NbCu7 (Fm-3m)

This crystal was derived from CrCu7 (Fm-3m) by replacing Cr by Nb.

The geometry is from r2SCAN (our DFT code, 500 eV cutoff) under symmetry constraints. Values from the hybrid HSE06 (our DFT code), PBEsol (our DFT code) and the machine-learned potential MACE-MPA-0 follow a separate relaxation.

Computing times, on virtual CPUs of a shared AMD EPYC server
Method | k-points | One run
r2SCAN (our DFT code) | 9×9×9 | 53 s on 1 CPU
r2SCAN (GPAW) | 9×9×9 | not given
PBEsol (our DFT code) | 9×9×9 | 47 s on 1 CPU
MVS (VASP) | 9×9×9 | not given
r2SCAN+rVV10 (our DFT code) | 9×9×9 | 34 s on 1 CPU
HISS (our DFT code) | 7×7×7 | 36 s on 12 CPUs
HSE06 (our DFT code) | 7×7×7 | 34 s on 12 CPUs
MACE-MPA-0 | n/a | under 1 s on 1 CPU
PBEsol+DMFT (w2dynamics) | 14×14×14 | not given
One run is the wall time to compute the 8-atom cell from scratch, at fixed geometry with those k-points, plus any analysis of its bands, orbitals and charges, which differs between methods. DMFT's k-points and times are for primitive cells, which can have fewer atoms, and one run covers its bands and all the iterations of its loop.

r2SCAN tends to overstate a metal's moments. HSE06 tends to make a metal's bands too wide and its moments too large, so a GGA is often nearer to measurement. The density of states is a broadened average over interpolated bands, and can be 20% or more from the value at the Fermi level itself. The spins were started parallel, and another order may lie lower. A review of the runs doubts the spin moment per atom and density of states from vdW-DF2 (SIESTA), as the run may have ended in a false, metastable or unconverged electronic or spin state. A review of the runs doubts the spin moment per atom and density of states from LDA (GPAW) and vdW-DF2 (SIESTA), as the smearing may have much effect on the result.

Property | r2SCAN | HSE06 | PBEsol | MACE-MPA-0
Formation energy (eV/atom) | 0.234 | n/a | 0.235 | 0.215
Spin moment per atom (μB) | 0.23 | 0.32 | 0.20 | n/a
Volume per atom (Å³) | 12.63 | n/a | 12.42 | 13.09
Bulk modulus (GPa) | n/a | n/a | 160 | 136
Density of states at E_F (states/eV per atom) | 0.45 | 0.29 | 0.68 | n/a
Shear modulus (GPa) | n/a | n/a | 58 | 44

It has no band gap in r2SCAN, and the states at the Fermi level are mainly Nb d and Cu d. It has none in HISS or HSE06 either. LDA in the program GPAW disagrees on the density of states at E_F, giving 1.02 states/eV per atom. Local-orbital vdW-DF2 in the program SIESTA disagrees on the density of states at E_F, giving 1.01 states/eV per atom. Dynamical mean-field theory (PBEsol+DMFT in w2dynamics; U = 3 eV and J = 0.48 eV on Nb d) describes the paramagnet at 600 K. Such results depend on U and J. The paramagnet is a bad metal, in which d electrons of Nb scatter too strongly to form quasiparticles, so it has no mass enhancement. It has unscreened d moments of up to 1.1 μB.

At 0 K, PBEsol finds no imaginary vibration at the zone centre. In r2SCAN it is unstable against its elements.

The crystal is cubic (Fm-3m). Its primitive cell in extended XYZ format, in Å:
8
Lattice="0 3.6971 3.6971 3.6971 0 3.6971 3.6971 3.6971 0" pbc="T T T"
Nb 0 0 0
Cu 3.697 3.697 3.697
Cu 0 1.849 1.849
Cu 1.849 3.697 1.849
Cu 3.697 1.849 1.849
Cu 1.849 0 1.849
Cu 1.849 1.849 3.697
Cu 1.849 1.849 0